Relaxed structures from a DFT study of H on Te's site in As2Te3 (C2/m)

They can include metastable forms and reference structures, such as a clean host or a free molecule. Learned potentials proposed many of the starting structures, and made any amorphous part.

A periodic cell (20 As, 1 H and 29 Te atoms, charge +1), relaxed in DD-RSH-CAM:
50
Lattice="-0.8559 0 9.9521 7.3066 -10.0542 0.0239 7.3066 10.0542 0.0239" pbc="T T T"
Te 5.409 2.031 0.304
Te 5.401 6.075 0.3
Te 5.37 -6.029 0.416
Te 5.33 -2.06 0.358
Te 12.686 0.067 0.415
As 10.146 -3.867 1.297
As 2.819 -2.119 1.446
As 2.979 1.969 1.449
As 10.14 4.001 1.422
As 10.155 0.082 1.454
Te 7.48 -0.023 2.701
Te 7.423 4.027 2.718
Te 7.604 -4.07 2.831
Te 7.538 8.083 2.825
Te 7.629 -8.018 2.92
Te 3.607 -4.066 3.344
Te 3.783 -0.047 3.346
Te 11.003 -1.933 3.387
Te 10.873 2.046 3.413
Te 3.844 4.108 3.469
As 8.539 -2.009 4.237
As 8.393 2.009 4.209
As 8.437 6.002 4.246
As 1.368 0.019 4.334
As 8.632 -6.048 4.433
As 4.827 2.411 5.303
As 5.18 6.207 5.737
As 5.368 -6.038 5.838
As 12.727 0.051 5.837
As 5.405 -2.13 5.857
Te 2.548 2.097 6.535
Te 10.028 -3.923 6.646
Te 2.887 -2.062 6.561
Te 10.25 0.053 6.597
Te 10.156 4.008 6.567
H 5.843 -1.115 6.935
Te 6.129 4.067 6.979
Te 6.301 8.081 7.329
Te 6.329 -8.005 7.373
Te 6.305 -4.097 7.399
As 3.564 -4.081 8.589
As 10.945 -1.898 8.587
As 3.542 -0.137 8.602
As 10.886 2.027 8.599
As 3.576 4.083 8.562
Te 8.376 -1.929 9.601
Te 1.135 0.025 9.632
Te 8.344 2.005 9.573
Te 8.339 6.011 9.613
Te 8.397 -6.018 9.707

A periodic cell (20 As, 1 H and 29 Te atoms, net moment 1 μB), relaxed in DD-RSH-CAM:
50
Lattice="-0.8559 0 9.9521 7.3066 -10.0542 0.0239 7.3066 10.0542 0.0239" pbc="T T T"
Te 5.34 -2.024 0.341
Te 5.388 2.047 0.318
Te 5.38 6.08 0.332
Te 5.366 -6.032 0.39
Te 12.649 0.043 0.398
As 10.169 -3.981 1.421
As 2.856 -2.071 1.441
As 10.112 0.031 1.417
As 10.143 3.996 1.412
As 2.952 2.039 1.465
Te 7.445 0.013 2.683
Te 7.436 4.062 2.695
Te 7.544 -4.039 2.822
Te 7.533 8.093 2.8
Te 7.594 -8.022 2.859
Te 3.63 -4.055 3.349
Te 3.75 -0.002 3.349
Te 10.947 -1.935 3.384
Te 10.869 2.039 3.391
Te 3.794 4.097 3.361
As 8.481 -1.99 4.222
As 8.39 2.032 4.184
As 8.453 6.017 4.225
As 8.642 -6.046 4.35
As 1.325 0.026 4.288
As 5.082 2.26 5.574
As 5.345 -6.042 5.834
As 5.257 6.169 5.786
As 5.417 -2.092 5.869
As 12.722 0.037 5.854
Te 2.888 -2.034 6.536
Te 10.081 -3.945 6.598
Te 10.241 0.05 6.566
Te 2.691 2.087 6.554
Te 10.141 4.026 6.571
H 5.862 -1.133 6.991
Te 6.184 4.055 7.127
Te 6.323 8.072 7.343
Te 6.327 -8.008 7.362
Te 6.317 -4.099 7.37
As 3.565 -4.049 8.586
As 10.888 -1.952 8.605
As 3.507 -0.067 8.56
As 10.871 2.008 8.587
As 3.561 4.053 8.574
Te 8.356 -1.967 9.599
Te 1.115 0.031 9.627
Te 8.333 2.014 9.557
Te 8.35 6.045 9.618
Te 8.365 -6.012 9.686

A periodic cell (20 As, 1 H and 29 Te atoms, charge -1), relaxed in DD-RSH-CAM:
50
Lattice="-0.8559 0 9.9521 7.3066 -10.0542 0.0239 7.3066 10.0542 0.0239" pbc="T T T"
Te 5.374 2.073 0.328
Te 5.35 -6.04 0.4
Te 5.415 -2.024 0.394
Te 12.619 0.019 0.398
Te 5.362 6.092 0.368
As 10.149 -4.025 1.409
As 10.089 0.026 1.431
As 2.919 2.076 1.426
As 10.12 4.023 1.412
As 2.969 -2.005 1.461
Te 7.431 -4.017 2.743
Te 7.389 0.016 2.683
Te 7.393 4.1 2.652
Te 7.516 -8.054 2.76
Te 7.509 8.095 2.762
Te 3.653 4.074 3.348
Te 3.606 -4.063 3.388
Te 10.889 -1.974 3.38
Te 3.728 0.04 3.372
Te 10.79 2.02 3.412
As 8.481 -6.001 4.215
As 8.432 -2.004 4.206
As 1.276 0.025 4.23
As 8.286 2.069 4.164
As 8.418 6.031 4.208
As 5.314 -6.046 5.837
As 12.655 0.04 5.818
As 5.347 6.099 5.808
As 5.458 -2.092 5.897
As 5.562 1.997 5.974
Te 10.146 -3.986 6.549
Te 2.926 -2.009 6.535
Te 3.01 2.066 6.503
Te 10.191 0.034 6.582
Te 10.128 4.033 6.604
H 5.894 -1.163 7.027
Te 6.294 -8.033 7.339
Te 6.286 4.07 7.325
Te 6.299 8.084 7.303
Te 6.333 -4.122 7.374
As 3.493 0.138 8.405
As 3.608 -3.986 8.645
As 10.838 -1.965 8.572
As 10.851 2.028 8.599
As 3.624 4.058 8.568
Te 8.371 -6.032 9.623
Te 8.325 -1.993 9.577
Te 1.147 0.016 9.586
Te 8.323 2.019 9.584
Te 8.385 6.099 9.649

A periodic cell (20 As and 30 Te atoms), relaxed in HSE06:
50
Lattice="-0.8559 0 9.9521 7.3066 -10.0542 0.0239 7.3066 10.0542 0.0239" pbc="T T T"
Te 5.386 -2 0.349
Te 5.365 2.013 0.317
Te 5.375 6.034 0.333
Te 5.397 -6.021 0.38
Te 12.696 0.003 0.395
As 2.886 -2.042 1.401
As 10.206 -0.001 1.428
As 2.876 1.989 1.41
As 10.201 3.999 1.412
As 10.21 -4.027 1.463
Te 7.499 -0.01 2.716
Te 7.48 4.024 2.651
Te 7.515 8.072 2.743
Te 7.553 -8.025 2.84
Te 7.545 -4.015 2.82
Te 3.62 -4.035 3.386
Te 10.99 -1.962 3.402
Te 3.706 -0.01 3.368
Te 10.916 2.037 3.402
Te 3.733 4.043 3.37
As 8.537 -1.98 4.242
As 1.263 -0.006 4.235
As 8.443 2.027 4.163
As 8.454 6.018 4.169
As 8.602 -6.015 4.293
As 5.353 -6.038 5.84
As 5.25 -2.018 5.781
As 5.149 2.007 5.75
As 5.205 6.046 5.778
As 12.615 0.002 5.851
Te 10.055 -3.978 6.632
Te 2.792 -2.037 6.6
Te 10.148 0.043 6.638
Te 2.704 2.012 6.616
Te 10.187 4.02 6.63
Te 6.2 0.018 7.23
Te 6.187 4.013 7.211
Te 6.313 -8.053 7.325
Te 6.3 -3.994 7.289
Te 6.265 8.026 7.27
As 3.595 -4.055 8.579
As 10.869 -2.001 8.612
As 3.544 -0.046 8.561
As 10.905 2.013 8.595
As 3.549 4.008 8.596
Te 8.408 2.02 9.625
Te 8.401 6.028 9.632
Te 8.369 -6.023 9.711
Te 8.389 -1.992 9.67
Te 1.053 -0.009 9.657

A periodic cell (20 As, 1 H and 29 Te atoms, charge +1), relaxed in HSE06:
50
Lattice="-0.8559 0 9.9521 7.3066 -10.0542 0.0239 7.3066 10.0542 0.0239" pbc="T T T"
Te 5.474 2.141 0.336
Te 5.315 6.147 0.284
Te 5.376 -2.135 0.415
Te 12.635 0.061 0.425
Te 5.324 -6.061 0.467
As 10.008 -3.857 1.265
As 3.088 1.872 1.411
As 10.082 3.974 1.4
As 2.85 -2.16 1.465
As 10.138 0.075 1.493
Te 7.432 0.009 2.674
Te 7.337 4.081 2.655
Te 7.591 -4.053 2.84
Te 7.549 8.123 2.786
Te 7.627 -8.044 2.968
Te 3.816 -0.028 3.301
Te 3.545 -4.028 3.375
Te 10.95 -1.877 3.356
Te 10.764 2.099 3.42
Te 3.797 4.151 3.498
As 8.492 -1.994 4.211
As 8.269 2.051 4.156
As 8.354 6.027 4.198
As 1.414 0.051 4.339
As 8.643 -6.148 4.526
As 4.854 2.498 5.286
As 5.136 6.252 5.724
As 12.655 0.059 5.816
As 5.456 -6.065 5.883
As 5.578 -2.234 5.928
Te 2.544 2.121 6.443
Te 9.994 -3.865 6.629
Te 3.052 -2.055 6.561
Te 10.186 0.112 6.605
Te 10.241 4.054 6.554
H 6.046 -1.232 6.998
Te 6.131 4.151 6.954
Te 6.228 8.124 7.303
Te 6.353 -8.075 7.357
Te 6.407 -4.189 7.481
As 10.837 -1.909 8.541
As 3.593 -4.211 8.63
As 3.651 -0.377 8.57
As 10.867 1.963 8.624
As 3.593 4.134 8.666
Te 8.309 -1.874 9.594
Te 1.273 -0.001 9.56
Te 8.344 2.044 9.556
Te 8.372 6.026 9.58
Te 8.403 -6.004 9.724

A periodic cell (20 As, 1 H and 29 Te atoms, charge +1), relaxed in DD-RSH-CAM:
50
Lattice="-0.8559 0 9.9521 7.3066 -10.0542 0.0239 7.3066 10.0542 0.0239" pbc="T T T"
Te 5.472 2.1 0.33
Te 5.34 6.128 0.301
Te 5.385 -2.114 0.411
Te 12.651 0.064 0.425
Te 5.353 -6.058 0.459
As 10.006 -3.858 1.293
As 2.831 -2.138 1.444
As 3.054 1.917 1.444
As 10.098 3.994 1.407
As 10.125 0.087 1.477
Te 7.351 4.074 2.638
Te 7.43 0.006 2.67
Te 7.579 -4.053 2.826
Te 7.544 8.115 2.778
Te 7.641 -8.059 2.952
Te 3.826 -0.041 3.325
Te 3.554 -4.041 3.371
Te 10.949 -1.899 3.372
Te 10.777 2.089 3.428
Te 3.811 4.13 3.491
As 8.478 -2.002 4.222
As 8.272 2.051 4.169
As 8.353 6.021 4.2
As 1.415 0.032 4.356
As 8.641 -6.159 4.533
As 4.834 2.446 5.281
As 5.135 6.22 5.718
As 12.674 0.045 5.803
As 5.465 -6.047 5.872
As 5.574 -2.191 5.903
Te 2.506 2.105 6.447
Te 9.988 -3.894 6.637
Te 3.044 -2.048 6.561
Te 10.2 0.093 6.593
Te 10.24 4.044 6.555
H 6.029 -1.176 6.974
Te 6.111 4.098 6.96
Te 6.243 8.1 7.302
Te 6.354 -8.064 7.361
Te 6.404 -4.152 7.48
As 3.608 -4.157 8.616
As 10.871 -1.901 8.565
As 3.655 -0.289 8.605
As 10.878 1.994 8.606
As 3.593 4.138 8.649
Te 8.336 2.036 9.546
Te 8.306 -1.881 9.591
Te 1.24 0.012 9.577
Te 8.366 6.031 9.57
Te 8.383 -6.021 9.736
